Relaxed structures: Hg4ZnSe4Te

Films of Hg4ZnSe4Te were cut with (010) or (100) faces. Each has the bulk's composition, and bare surfaces. Indices refer to the conventional cell of the ordered crystal (Imm2). On the tetragonal axes of the simpler crystal in which Se and Te aren't told apart, (010) is of the type {100} and (100) is of the type {100}. The in-plane lattice was held at the bulk's, and all atoms relaxed.

The (010) surface of Hg4ZnSe4Te (Imm2), 8.7 Å film, relaxed in r2SCAN (VASP):
40
Lattice="30.9324 0 0 0 4.3452 0 0 0 19.5228" pbc="T T F"
Se 4.434 0 6.189
Se 10.711 0 6.244
Se 29.126 0 6.167
Se 16.847 0 6.349
Te 23.329 0 6.317
Zn 9.791 2.173 6.961
Hg 3.273 2.173 7.137
Hg 27.971 2.173 7.104
Hg 15.675 2.173 7.278
Hg 21.946 2.173 7.319
Hg 6.228 0 8.045
Hg 30.883 0 8.078
Hg 18.608 0 8.247
Hg 12.294 0 8.343
Zn 24.803 0 8.46
Te 7.863 2.173 8.707
Se 1.31 2.173 8.82
Se 26.03 2.173 8.832
Se 13.706 2.173 8.965
Se 19.963 2.173 8.999
Se 4.497 0 10.524
Se 29.172 0 10.558
Se 10.564 0 10.691
Se 16.777 0 10.703
Te 23.329 0 10.816
Zn 9.337 2.173 11.063
Hg 27.76 2.173 11.18
Hg 3.142 2.173 11.276
Hg 15.417 2.173 11.445
Hg 21.694 2.173 11.477
Hg 0.209 0 12.245
Hg 6.48 0 12.204
Hg 12.505 0 12.419
Hg 18.739 0 12.386
Zn 25.258 0 12.562
Se 1.381 2.173 13.174
Te 7.863 2.173 13.206
Se 19.9 2.173 13.334
Se 26.177 2.173 13.279
Se 13.66 2.173 13.355

The (010) surface of Hg4ZnSe4Te (Imm2), 8.7 Å film, relaxed in PBEsol (VASP):
40
Lattice="30.6493 0 0 0 4.318 0 0 0 19.5228" pbc="T T F"
Se 4.436 0 6.236
Se 28.92 0 6.218
Se 10.633 0 6.284
Se 16.713 0 6.349
Te 23.132 0 6.315
Zn 9.7 2.159 6.996
Hg 3.269 2.159 7.134
Hg 27.751 2.159 7.104
Hg 15.535 2.159 7.235
Hg 21.751 2.159 7.295
Hg 6.105 0 8.213
Hg 30.551 0 8.238
Hg 12.12 0 8.44
Hg 18.355 0 8.353
Zn 24.553 0 8.484
Te 7.785 2.159 8.742
Se 1.333 2.159 8.839
Se 25.8 2.159 8.809
Se 13.591 2.159 8.938
Se 19.784 2.159 8.97
Se 4.459 0 10.553
Se 28.916 0 10.585
Se 10.476 0 10.714
Se 16.657 0 10.684
Te 23.11 0 10.781
Zn 9.228 2.159 11.039
Hg 27.445 2.159 11.083
Hg 3.03 2.159 11.17
Hg 15.226 2.159 11.285
Hg 21.43 2.159 11.31
Hg 6.426 0 12.228
Hg 0.21 0 12.288
Hg 12.426 0 12.419
Hg 18.594 0 12.389
Zn 25.024 0 12.526
Se 1.389 2.159 13.174
Te 7.807 2.159 13.208
Se 25.958 2.159 13.239
Se 13.595 2.159 13.305
Se 19.761 2.159 13.287

The (100) surface of Hg4ZnSe4Te (Imm2), 8.6 Å film, relaxed in r2SCAN (VASP):
40
Lattice="4.371 0 0 0 30.9324 0 0 0 19.4866" pbc="T T F"
Se 0 19.915 6.057
Se 0 26.29 6.14
Se 0 1.902 6.17
Te 0 8.216 6.437
Se 0 13.812 6.564
Hg 2.185 21.188 6.802
Hg 2.185 27.505 6.899
Hg 2.185 3.006 7.167
Hg 2.185 15.047 7.391
Zn 2.185 9.203 7.458
Hg 0 0.05 7.979
Zn 0 24.88 8.103
Hg 0 18.449 8.208
Te 2.185 23.415 8.42
Hg 0 6.354 8.509
Se 2.185 29.545 8.54
Hg 0 12.306 8.682
Se 2.185 4.852 8.985
Se 2.185 17.101 8.972
Se 2.185 10.821 9.236
Se 0 26.287 10.251
Se 0 1.635 10.515
Se 0 20.318 10.502
Hg 2.185 27.772 10.805
Se 0 14.079 10.947
Hg 2.185 21.82 10.977
Te 0 7.948 11.066
Hg 2.185 2.983 11.278
Zn 2.185 9.414 11.384
Hg 2.185 15.517 11.508
Zn 0 24.669 12.028
Hg 0 30.513 12.096
Hg 0 18.473 12.32
Hg 0 12.039 12.587
Hg 0 5.722 12.685
Se 2.185 29.279 12.922
Te 2.185 23.682 13.049
Se 2.185 10.824 13.347
Se 2.185 17.369 13.317
Se 2.185 4.449 13.429

The (100) surface of Hg4ZnSe4Te (Imm2), 8.6 Å film, relaxed in PBEsol (VASP):
40
Lattice="4.3409 0 0 0 30.6493 0 0 0 19.4866" pbc="T T F"
Se 0 19.71 6.114
Se 0 1.845 6.184
Se 0 26.036 6.16
Te 0 8.094 6.446
Se 0 13.662 6.576
Hg 2.17 20.984 6.817
Hg 2.17 27.251 6.907
Hg 2.17 2.959 7.132
Hg 2.17 14.89 7.369
Zn 2.17 9.093 7.455
Hg 0 0.112 8.114
Zn 0 24.681 8.155
Hg 0 18.357 8.339
Te 2.17 23.204 8.427
Se 2.17 29.273 8.541
Hg 0 6.331 8.586
Hg 0 12.234 8.749
Se 2.17 4.797 8.95
Se 2.17 16.929 8.959
Se 2.17 10.726 9.215
Se 0 26.05 10.272
Se 0 1.605 10.528
Se 0 20.121 10.537
Hg 2.17 27.559 10.737
Se 0 13.948 10.946
Hg 2.17 21.656 10.901
Hg 2.17 3.032 11.147
Te 0 7.879 11.059
Zn 2.17 9.356 11.332
Hg 2.17 15.437 11.372
Zn 0 24.418 12.031
Hg 0 30.215 12.118
Hg 0 18.284 12.355
Hg 0 11.926 12.579
Hg 0 5.659 12.67
Se 2.17 28.987 12.911
Te 2.17 23.419 13.04
Se 2.17 10.711 13.326
Se 2.17 17.17 13.302
Se 2.17 4.386 13.372
